Relaxed structures: CoCu

Films of CoCu with (100) faces were cut to different thicknesses. Each has the bulk's composition, and bare surfaces. Indices refer to the conventional cell of the ordered crystal (C2/m). On the hexagonal axes of the simpler crystal in which Co and Cu aren't told apart, (100) is of the type {0001}. The in-plane lattice was held at the bulk's, and all atoms relaxed.

The (100) surface of CoCu (C2/m), 4.1 Å film, spin-polarized, relaxed in PBE (VASP):
4
Lattice="4.4223 0 0 0 2.5193 0 0 0 15.0831" pbc="T T F"
Cu 2.898 0 6.461
Co 0.691 1.26 6.603
Co 1.231 0 8.48
Cu 3.446 1.26 8.622

The (100) surface of CoCu (C2/m), 8.2 Å film, spin-polarized, relaxed in PBE (VASP):
8
Lattice="4.4223 0 0 0 2.5193 0 0 0 19.1972" pbc="T T F"
Cu 2.924 0 6.426
Co 0.736 1.26 6.627
Co 1.243 0 8.575
Cu 3.447 1.26 8.551
Co 2.601 0 10.622
Cu 0.396 1.26 10.646
Co 3.107 1.26 12.57
Cu 0.919 0 12.771

The (100) surface of CoCu (C2/m), 12.3 Å film, spin-polarized, relaxed in PBE (VASP):
12
Lattice="4.4223 0 0 0 2.5193 0 0 0 23.3114" pbc="T T F"
Cu 2.942 0 6.427
Co 0.755 1.26 6.632
Co 1.262 0 8.576
Cu 3.459 1.26 8.553
Co 2.635 0 10.647
Cu 0.412 1.26 10.618
Cu 0.931 0 12.694
Co 3.13 1.26 12.664
Co 0.08 1.26 14.735
Cu 2.306 0 14.758
Co 0.588 0 16.679
Cu 2.823 1.26 16.884

The (100) surface of CoCu (C2/m), 16.5 Å film, spin-polarized, relaxed in PBE (VASP):
16
Lattice="4.4223 0 0 0 2.5193 0 0 0 27.4256" pbc="T T F"
Cu 2.957 0 6.424
Co 0.769 1.26 6.63
Co 1.275 0 8.574
Cu 3.472 1.26 8.552
Co 2.648 0 10.645
Cu 0.426 1.26 10.617
Cu 0.936 0 12.699
Co 3.144 1.26 12.658
Cu 2.329 0 14.726
Co 0.12 1.26 14.768
Co 0.616 0 16.78
Cu 2.838 1.26 16.808
Co 1.989 0 18.851
Cu 4.215 1.26 18.874
Co 2.495 1.26 20.795
Cu 0.307 0 21.001
